Relaxed structures: LaScO3

Biaxial strain was applied to LaScO3 in the (001) plane. Positive strain is tensile. The atoms and the rest of the lattice relaxed, so that the only stress is the imposed one.

LaScO3 (Pnma), -2% biaxial strain in the (001) plane, relaxed in PBEsol (VASP):
{"group": "Pnma", "cell": {"a": 5.658, "b": 7.886, "c": 5.737}, "sites": [["La", "4c", 0.04, 0.75, 0.9916], ["O", "4c", 0.0316, 0.25, 0.6032], ["O", "8d", 0.2059, 0.0538, 0.2082], ["Sc", "4b", 0, 0, 0.5]]}

LaScO3 (Pnma), -1% biaxial strain in the (001) plane, relaxed in PBEsol (VASP):
{"group": "Pnma", "cell": {"a": 5.715, "b": 7.966, "c": 5.69}, "sites": [["La", "4c", 0.0433, 0.75, 0.9899], ["O", "4c", 0.0332, 0.25, 0.6021], ["O", "8d", 0.2044, 0.0537, 0.2056], ["Sc", "4b", 0, 0, 0.5]]}

LaScO3 (Pnma), +1% biaxial strain in the (001) plane, relaxed in PBEsol (VASP):
{"group": "Pnma", "cell": {"a": 5.831, "b": 8.127, "c": 5.594}, "sites": [["La", "4c", 0.0496, 0.75, 0.9859], ["O", "4c", 0.0357, 0.25, 0.6007], ["O", "8d", 0.2029, 0.0545, 0.2019], ["Sc", "4b", 0, 0, 0.5]]}

LaScO3 (Pnma), +2% biaxial strain in the (001) plane, relaxed in PBEsol (VASP):
{"group": "Pnma", "cell": {"a": 5.889, "b": 8.208, "c": 5.547}, "sites": [["La", "4c", 0.0526, 0.75, 0.9837], ["O", "4c", 0.0366, 0.25, 0.6004], ["O", "8d", 0.2026, 0.0551, 0.2006], ["Sc", "4b", 0, 0, 0.5]]}

LaScO3 (Pnma), +2% biaxial strain in the (001) plane, other dimensions held, relaxed in PBEsol (VASP):
{"group": "Pnma", "cell": {"a": 5.889, "b": 8.208, "c": 5.642}, "sites": [["La", "4c", 0.0499, 0.75, 0.985], ["O", "4c", 0.0377, 0.25, 0.6027], ["O", "8d", 0.2037, 0.0558, 0.2033], ["Sc", "4b", 0, 0, 0.5]]}
